Crystal record: BaSrMgTeO6 (Cm)

BaSrMgTeO6 was built from Sr2ZnTeO6 (C2/m) by replacing 50% of the Sr by Ba in an ordered pattern, then replacing Zn by Mg.

The geometry is from PBEsol (our DFT code, 420 eV cutoff) under symmetry constraints. Single-point runs followed with the hybrid RS-DDH (VASP). Values from the machine-learned potential SevenNet-0 follow a separate relaxation.

Computing times, on virtual CPUs of a shared AMD EPYC server
Method | k-points | One run
PBEsol (our DFT code) | 6×6×6 | 81 s on 1 CPU
r2SCAN (our DFT code) | 6×6×6 | 56 s on 1 CPU
RS-DDH (VASP) | 3×3×3 | not given
HSE06 (VASP) | 3×3×3 | not given
SevenNet-0 | n/a | under 1 s on 1 CPU
One run is the wall time to compute the 10-atom cell from scratch, at fixed geometry with those k-points, plus any analysis of its bands, orbitals and charges, which differs between methods. One run of RS-DDH (VASP) leaves out the run for its permittivity. Semilocal runs correct the energies, forces and stresses of HSE06 (VASP) for a coarse k-mesh, and a single run's time leaves them out.

Spin-orbit coupling is left out of the properties listed below, though the crystal holds Te. RS-DDH is a range-separated dielectric-dependent hybrid on PBE, with a quarter of exact exchange within the Thomas-Fermi range and a share 1/ε∞ beyond it. By the cell's electronic permittivity in r2SCAN, 1/ε∞ is 27.5%.

The crystal is monoclinic (Cm). Its primitive cell in fractional coordinates:
a, b, c = 5.666, 5.666, 5.676 Å; α, β, γ = 120.04°, 120.04°, 60.01°
O 0.259 0.259 0.2412
O 0.7408 0.7408 0.7702
O 0.7501 0.2741 0.2683
O 0.2437 0.7323 0.7254
O 0.7323 0.2437 0.7254
O 0.2741 0.7501 0.2683
Mg 0.9999 0.9999 0.0001
Ba 0.25 0.25 0.7501
Sr 0.75 0.75 0.251
Te 0.5 0.5 0.5

Mg has 6 O at 2.08 Å; Te has 6 O at 1.93 to 1.94 Å.

Property | Method and value
Band gap (eV) | PBEsol gives 2.37, RS-DDH gives 5.04
Formation energy (eV/atom) | PBEsol gives −2.376, SevenNet-0 gives −2.325
Volume per atom (Å³) | PBEsol gives 12.88, SevenNet-0 gives 13.46
Harmonic-mean electron mass (m_e) | PBEsol gives 0.374
Long-wavelength refractive index | PBEsol gives 1.99
Highest TO phonon at Γ (cm⁻¹) | PBEsol gives 734, SevenNet-0 gives 717

In PBEsol the gap is direct; the valence edge is mainly O p.

A sample of this composition has been made, with a cell that fits Fm-3m (Ait Haddouch et al., 2017).

At 0 K, PBEsol finds it unstable against strain. r2SCAN in our DFT code and the hybrid HSE06 in the program VASP relax the crystal into a higher symmetry, or very nearly so.